Crystal record: Ti2V2Si2C (Cm)

Ti2V2Si2C was built from Ti2V2C3 (C2/m) by replacing 66.7% of the C by Si in an ordered pattern.

r2SCAN: meta-GGA DFT (VASP), gave the structure
PBEsol: plane-wave DFT (ABINIT), relaxed for itself
MACE-MPA-0: machine-learned potential, relaxed for itself
SG4: plane-wave DFT (VASP), at the r2SCAN geometry

Computing times, on virtual CPUs of a shared AMD EPYC server
Method | k-points | One run
r2SCAN (VASP) | 13×13×8 | not given
r2SCAN (GPAW) | 13×13×8 | 19 min on 8 CPUs
PBEsol (ABINIT) | 13×13×8 | not given
SG4 (VASP) | 13×13×8 | not given
MACE-MPA-0 | n/a | under 1 s on 1 CPU
One run is the wall time to compute the 7-atom cell from scratch, at fixed geometry with those k-points, plus any analysis of its bands, orbitals and charges, which differs between methods.

An atom moved by 1.0 Å as the cell relaxed, so its bonds may not be those that it was built with. The cell's proportions changed by 65% as it relaxed. The formation energy's elemental references include diamond-cubic C. SG4 is a GGA for solids, built on the semiclassical atom's expansion to fourth order. The density of states is a broadened average over interpolated bands, and can be 20% or more from the value at the Fermi level itself.

Method | Formation energy (eV/atom) | Volume per atom (Å³) | Bulk modulus (GPa) | Density of states within 0.4 eV of E_F (states/eV per atom)
r2SCAN | −0.499 | 13.28 | n/a | 0.61
PBEsol | −0.518 | 13.03 | n/a | 0.67
MACE-MPA-0 | −0.480 | 13.08 | 152 | n/a
SG4 | n/a | n/a | n/a | 0.68

It has no band gap in r2SCAN, and the states at the Fermi level are mainly V d and Ti d.

At 0 K, MACE-MPA-0 finds no imaginary vibration in a supercell of 56 atoms.

The crystal is monoclinic (Cm). Its primitive cell in JSON:
{"lattice_angstrom": [[1.4917, 4.8902, -1.0783], [-1.4917, 4.8902, -1.0783], [0.0, -2.268, 6.8728]], "species": ["Si", "Si", "C", "Ti", "Ti", "V", "V"], "fractional": [[0.0794, 0.0794, 0.0353], [0.837, 0.837, 0.3619], [0.2086, 0.2086, 0.724], [0.3643, 0.3643, 0.0677], [0.5597, 0.5597, 0.7087], [0.1248, 0.1248, 0.4007], [0.8262, 0.8262, 0.7017]]}